Orthorhombic Nd2CrB4 from first principles

The starting structure is that of Ho2FeC4 (Ibam), with Ho replaced by Nd, Fe replaced by Cr, and C replaced by B.

VASP relaxed the atoms and the lattice in PBE, with PBE PAW potentials (B, Cr_pv, Nd_3), a 520 eV cutoff, Gaussian smearing of 0.1 eV and 6×6×6 k-points along the computed cell's own vectors. The spins are collinear and spin–orbit coupling is left out, so no moment has an orbital part. An atom's moment is the part within a sphere round it, so the atoms' moments needn't add up to the cell's. In a test, such moments on V to Ni lay typically 0.2 to 0.4 μB from measured ordered moments. In a test, a search of spin orders like the one below ended with antiparallel spins for three in four known antiferromagnets, and with parallel ones for seven in eight ferromagnets.

Computing times, on virtual CPUs of a shared server
Method | k-points | Work | Runs | Total CPU time
PBE (VASP) | 6×6×6 | 1 cell of 14 atoms, relaxed | 8 | 4.8 h
A total includes any relaxation, mostly from another method's geometry, and further runs for band edges, spin states, other properties or references, whose cells and meshes can differ.

A machine-learned potential finds that the relaxed structure, once disturbed, distorts and gains about 345 meV per atom or more. The 4f electrons of Nd are frozen in the core, as in Nd³⁺, so no computed moment includes theirs. By Hund's rules the free ion has 3.27 μB, from spin and orbit together, and a crystal's field can lower that. The PBE formation energy is against the pure elements, each relaxed by the same method, and has no fitted corrections. In a test on known compounds, such values lay typically 0.05 eV per atom from measured enthalpies, and over 0.18 in one case of ten.

The crystal is orthorhombic (Ibam). Its 14-atom cell in extended XYZ format, in Å:
14
Lattice="-4.1411 5.3651 2.6927 4.1411 -5.3651 2.6927 4.1411 5.3651 -2.6927" pbc="T T T"
B 1.298 6.744 0
B 2.843 -1.379 2.693
B 2.843 1.379 0
B 1.298 3.986 2.693
B 2.808 6.304 0
B 1.333 -0.939 2.693
B 1.333 0.939 0
B 2.808 4.426 2.693
Cr 0 0 4.039
Cr 0 0 1.346
Nd -1.408 3.861 2.693
Nd 5.549 1.504 0
Nd 1.408 3.861 0
Nd 2.733 1.504 2.693

Spin moments in μB, without the 4f electrons of Nd, in the same order of atoms:
PBE: 0.07 0.07 0.07 0.07 −0.09 −0.09 −0.09 −0.09 2.18 2.18 0.04 0.04 0.04 0.04

Net spin moment of the 14-atom cell, without the 4f electrons of Nd: PBE gives 5.02 μB
Formation energy: PBE gives 0.175 eV/atom
Volume: PBE gives 17.09 Å³ per atom

In PBE the state given has parallel spins, and no gap or one of under 0.1 eV. Its spins started with sizes of 3 μB on Cr. The crystal was first relaxed from a start with parallel spins, and two other patterns of signs were then tried at that geometry. The first state is the one given. The nearest other had antiparallel spins that cancel, and lay 2 meV per atom of Cr above it. So small a difference leaves the true order open. The relaxation kept the symmetry of the atoms and their starting spins. Any distortions of under 0.02 Å were then averaged out.

As the formation energy is positive, the crystal is unstable against its elements in this method.